Relaxed structures: NbRuPt2

One point defect at a time was put into NbRuPt2: Nb-on-Ru antisite; H interstitial. The perfect cell has 32 atoms. Its lattice was held, and the atoms relaxed.

NbRuPt2 (P4/mmm), relaxed in r2SCAN+SOC:
{"group": "P4/mmm", "cell": {"a": 3.862, "c": 4.056}, "sites": [["Nb", "1a", 0, 0, 0], ["Pt", "2e", 0, 0.5, 0.5], ["Ru", "1c", 0.5, 0.5, 0]]}

A neutral Nb-on-Ru antisite in NbRuPt2 (P4/mmm), 32-atom cell, relaxed in r2SCAN:
{"group": "I4/mmm", "cell": {"a": 10.927, "c": 8.115}, "sites": [["Nb", "2a", 0, 0, 0], ["Nb", "8i", 0, 0.2578, 0], ["Nb", "8j", 0, 0.2483, 0.5], ["Pt", "16k", 0.1255, 0.3745, 0.25], ["Pt", "16m", 0.1257, 0.1257, 0.248], ["Ru", "2b", 0, 0, 0.5], ["Ru", "4c", 0, 0.5, 0], ["Ru", "8h", 0.2489, 0.2489, 0]]}

A neutral Nb-on-Ru antisite in NbRuPt2 (P4/mmm), 32-atom cell, relaxed in PBEsol:
{"group": "I4/mmm", "cell": {"a": 10.876, "c": 8.059}, "sites": [["Nb", "2a", 0, 0, 0], ["Nb", "8i", 0, 0.2568, 0], ["Nb", "8j", 0, 0.2487, 0.5], ["Pt", "16k", 0.1254, 0.3746, 0.25], ["Pt", "16m", 0.1257, 0.1257, 0.2485], ["Ru", "2b", 0, 0, 0.5], ["Ru", "4c", 0, 0.5, 0], ["Ru", "8h", 0.249, 0.249, 0]]}

A neutral Nb-on-Ru antisite in NbRuPt2 (P4/mmm), 32-atom cell, relaxed in r2SCAN+SOC:
{"group": "I4/mmm", "cell": {"a": 10.924, "c": 8.111}, "sites": [["Nb", "2a", 0, 0, 0], ["Nb", "8i", 0, 0.2574, 0], ["Nb", "8j", 0, 0.2484, 0.5], ["Pt", "16k", 0.1254, 0.3746, 0.25], ["Pt", "16m", 0.1257, 0.1257, 0.2484], ["Ru", "2b", 0, 0, 0.5], ["Ru", "4c", 0, 0.5, 0], ["Ru", "8h", 0.2489, 0.2489, 0]]}

A neutral H interstitial in NbRuPt2 (P4/mmm), 32-atom cell, relaxed in r2SCAN:
{"group": "Fmmm", "cell": {"a": 8.115, "b": 15.453, "c": 15.453}, "sites": [["H", "4a", 0, 0, 0], ["Nb", "8i", 0, 0, 0.1324], ["Nb", "8i", 0, 0, 0.3756], ["Nb", "16m", 0, 0.2492, 0.1249], ["Pt", "8d", 0.25, 0, 0.25], ["Pt", "8e", 0.25, 0.25, 0], ["Pt", "8f", 0.25, 0.25, 0.25], ["Pt", "8g", 0.2449, 0, 0.5], ["Pt", "32p", 0.2495, 0.1253, 0.375], ["Ru", "8h", 0, 0.1254, 0.5], ["Ru", "8h", 0, 0.1257, 0], ["Ru", "16m", 0, 0.1251, 0.2495]]}

A neutral H interstitial in NbRuPt2 (P4/mmm), 32-atom cell, relaxed in PBEsol:
{"group": "Fmmm", "cell": {"a": 8.059, "b": 15.381, "c": 15.381}, "sites": [["H", "4a", 0, 0, 0], ["Nb", "8i", 0, 0, 0.132], ["Nb", "8i", 0, 0, 0.3754], ["Nb", "16m", 0, 0.2494, 0.1249], ["Pt", "8d", 0.25, 0, 0.25], ["Pt", "8e", 0.25, 0.25, 0], ["Pt", "8f", 0.25, 0.25, 0.25], ["Pt", "8g", 0.2451, 0, 0.5], ["Pt", "32p", 0.2496, 0.1253, 0.375], ["Ru", "8h", 0, 0.1254, 0.5], ["Ru", "8h", 0, 0.1257, 0], ["Ru", "16m", 0, 0.1252, 0.2497]]}

A neutral H interstitial in NbRuPt2 (P4/mmm), 32-atom cell, relaxed in r2SCAN+SOC:
{"group": "Fmmm", "cell": {"a": 8.111, "b": 15.449, "c": 15.449}, "sites": [["H", "4b", 0, 0, 0.5], ["Nb", "8i", 0, 0, 0.1244], ["Nb", "8i", 0, 0, 0.3678], ["Nb", "16m", 0, 0.2493, 0.3751], ["Pt", "8d", 0.25, 0, 0.25], ["Pt", "8e", 0.25, 0.25, 0], ["Pt", "8f", 0.25, 0.25, 0.25], ["Pt", "8g", 0.245, 0, 0], ["Pt", "32p", 0.2495, 0.1253, 0.1251], ["Ru", "8h", 0, 0.1254, 0], ["Ru", "8h", 0, 0.1257, 0.5], ["Ru", "16m", 0, 0.1251, 0.2504]]}
